Relaxed structures: HoPtSb

In HoPtSb, every Ho atom was replaced by Sc or La. Each began in the structure of HoPtSb, and the atoms and the lattice relaxed within its symmetry.

LaPtSb (F-43m), held on the lattice of HoPtSb, relaxed in PBEsol (VASP):
{"group": "F-43m", "cell": {"a": 6.534}, "sites": [["La", "4b", 0, 0, 0.5], ["Pt", "4d", 0.25, 0.25, 0.75], ["Sb", "4a", 0, 0, 0]]}
